MgZr2Rh (P4mm)

The starting structure is a calculated one from the Alexandria database (agm003192757).

r2SCAN: meta-GGA DFT (VASP), gave the structure
HSE06: hybrid DFT (VASP), at the r2SCAN geometry
PBEsol: plane-wave DFT (VASP), relaxed for itself
PET-OMAD-S: machine-learned potential, relaxed for itself

Computing times, on virtual CPUs of a shared AMD EPYC server
Method | k-points | One run
r2SCAN (VASP) | 11×11×5 | not given
r2SCAN (GPAW) | 11×11×5 | 1.7 min on 8 CPUs
PBEsol (VASP) | 11×11×5 | not given
v2-sregTM (VASP) | 11×11×5 | not given
r2SCAN (VASP, second run) | 11×11×5 | not given
HSE06 (VASP) | 10×10×6 | not given
PET-OMAD-S | n/a | under 1 s on 1 CPU
One run is the wall time to compute the 4-atom cell from scratch, at fixed geometry with those k-points, plus any analysis of its bands, orbitals and charges, which differs between methods. HSE06 (VASP) takes its exact exchange from every second k-point along each axis.

The Fermi velocity is from interpolated bands, which at times puts it 10 to 20% too low. HSE06 tends to make a metal's bands too wide and its moments too large, so a GGA is often nearer to measurement. The density of states is a broadened average over interpolated bands, and can be 20% or more from the value at the Fermi level itself.

The crystal is tetragonal, P4mm (No. 99), with a = 3.249 Å, c = 7.444 Å. Its sites are Mg 1a (0, 0, 0.998); Zr 1a (0, 0, 0.583), 1b (1/2, 1/2, 0.300); Rh 1b (1/2, 1/2, 0.787).

Property | r2SCAN | HSE06 | PBEsol | PET-OMAD-S
Formation energy (eV/atom) | −0.436 | n/a | −0.394 | −0.376
Volume per atom (Å³) | 19.64 | n/a | 19.17 | 19.13
Bulk modulus (GPa) | n/a | n/a | 99 | 88
Density of states at E_F (states/eV per atom) | 0.45 | 0.35 | 0.48 | n/a
Shear modulus (GPa) | n/a | n/a | 54 | 46
Debye temperature from elasticity (K) | n/a | n/a | 350 | 326
Highest phonon at Γ (cm⁻¹) | n/a | n/a | 284 | 292
Mean Fermi velocity (10⁵ m/s) | 4.0 | 5.3 | 3.9 | n/a

It has no band gap in r2SCAN, and the states at the Fermi level are mainly Zr d and Rh d. It has none in HSE06 either.

At 0 K, PBEsol finds no imaginary vibration at the zone centre.